Orthorhombic LaYPdCu from first principles

This crystal was derived from LaYPdZn (Amm2) by replacing Zn by Cu.

We optimised the atoms and lattice with plane-wave r2SCAN, keeping the symmetry. For comparison we relaxed it with the hybrid HSE06.

Computing times, on virtual CPUs of a shared AMD EPYC server
Method | k-points | One run
r2SCAN | 8×10×10 | 77 s on 1 CPU
r2SCAN+SOC | 8×10×10 | 4.6 min on 2 CPUs
HSE06 | 7×8×8 | 3 min on 6 CPUs
One run is the wall time to compute the 4-atom cell from scratch, at fixed geometry with those k-points, plus any analysis of its bands, orbitals and charges, which differs between methods.

The plasma energy is the unscreened one, from the bands' slopes on the Fermi surface, which was sampled on a fine grid of its own, and not on the k-mesh. It is not the plasmon's energy, which is shifted by transitions between bands. Among metals that have been measured, Drude fits to optical data mostly come within 10% of such values for simple and noble metals. They are up to about 40% lower for transition metals and their compounds, and lower still for strongly correlated ones. The mean over directions is a root mean square. The resistivity is only the part that phonons cause in a perfect, ordered crystal, by the Boltzmann equation with harmonic phonons and no thermal expansion. In tests, half of 74 compounds measured 1.1 to 2 times r2SCAN's value, or 1.2 to 2.1 times PBEsol's, in part from their defects. A quarter measured more, carbides often several times as much, and a few about a third less than was computed. The mean over directions is the inverse of the mean conductivity, and is near a polycrystal's value. HSE06 tends to make a metal's bands too wide and its moments too large, so a GGA is often nearer to measurement.

{"space_group": "Amm2 (No. 38)", "abc_angstrom": [4.62, 3.862, 10.637], "angles": [90, 90, 90], "sites": [["Cu", "2b", 0.5, 0, 0.5698], ["Y", "2b", 0.5, 0, 0.2782], ["Pd", "2a", 0, 0, 0.7219], ["La", "2a", 0, 0, 0.0037]]}

Method | Formation energy (eV/atom) | Volume per atom (Å³) | Resistivity from phonons at 300 K (mean over directions), in μΩ cm | Drude plasma energy (mean over directions), in eV
r2SCAN | −0.533 | 23.72 | 38.1 | 3.85
HSE06 | −0.598 | 24.08 | n/a | n/a

It has no band gap in r2SCAN. It has none in HSE06 either.

At 0 K, r2SCAN finds no imaginary vibration in a supercell of 192 atoms.